Relaxed structures: Pb6S5Se

Films of Pb6S5Se with (010) faces were cut to different thicknesses. Each has the bulk's composition, and bare surfaces. Indices refer to the conventional cell of the ordered crystal (C2/m). On the cubic axes of the simpler crystal in which S and Se aren't told apart, (010) is of the type {110}. The in-plane lattice was held at the bulk's, and all atoms relaxed.

The (010) surface of Pb6S5Se (C2/m), 6.3 Å film, relaxed in PBEsol (GPAW):
12
Lattice="7.2627 0 0 -2.4249 6.844 0 0 0 17.2799" pbc="T T F"
Pb 4.807 1.645 6.613
Pb 0.031 5.199 6.613
S 0 0 6.678
S 2.419 3.422 6.676
S 3.631 0 8.64
Pb 1.233 1.706 8.64
Se -1.212 3.422 8.64
Pb 3.605 5.138 8.64
S 0 0 10.602
S 2.419 3.422 10.604
Pb 4.807 1.645 10.667
Pb 0.031 5.199 10.667

The (010) surface of Pb6S5Se (C2/m), 12.6 Å film, relaxed in PBEsol (GPAW):
24
Lattice="7.2627 0 0 -2.4249 6.844 0 0 0 23.5801" pbc="T T F"
Pb 4.816 1.666 6.511
Pb 0.022 5.178 6.511
S 0 0 6.655
S 2.419 3.422 6.66
S 3.631 0 8.31
Pb 1.248 1.687 8.438
Se -1.212 3.422 8.368
Pb 3.59 5.157 8.438
Pb 4.835 1.701 10.844
Pb 0.003 5.143 10.844
S 0 0 10.937
S 2.419 3.422 10.896
S -1.212 3.422 12.643
S 3.631 0 12.684
Pb 1.215 1.721 12.736
Pb 3.623 5.123 12.736
Pb 4.802 1.735 15.142
Pb 0.036 5.109 15.142
Se 0 0 15.212
S 2.419 3.422 15.27
S 3.631 0 16.921
S -1.212 3.422 16.925
Pb 1.234 1.756 17.069
Pb 3.604 5.088 17.069

The (010) surface of Pb6S5Se (C2/m), 18.9 Å film, relaxed in PBEsol (GPAW):
36
Lattice="7.2627 0 0 -2.4249 6.844 0 0 0 29.8803" pbc="T T F"
Pb 4.808 1.658 6.602
Pb 0.03 5.186 6.602
S 0 0 6.667
S 2.419 3.422 6.668
S 3.631 0 8.458
Pb 1.244 1.69 8.487
Se -1.212 3.422 8.487
Pb 3.594 5.154 8.487
S 0 0 10.829
Pb 4.842 1.691 10.838
S 2.419 3.422 10.794
Pb -0.004 5.153 10.838
S 3.631 0 12.833
Pb 1.22 1.733 12.769
S -1.212 3.422 12.779
Pb 3.618 5.111 12.769
Se 0 0 14.94
Pb 4.792 1.744 14.94
S 2.419 3.422 14.94
Pb 0.046 5.1 14.94
S 3.631 0 17.047
Pb 1.22 1.733 17.111
S -1.212 3.422 17.101
Pb 3.618 5.111 17.111
Pb 4.842 1.691 19.043
Pb -0.004 5.153 19.043
S 0 0 19.051
S 2.419 3.422 19.086
S 3.631 0 21.422
Pb 1.244 1.69 21.393
Se -1.212 3.422 21.393
Pb 3.594 5.154 21.393
S 0 0 23.213
S 2.419 3.422 23.212
Pb 4.808 1.658 23.278
Pb 0.03 5.186 23.278
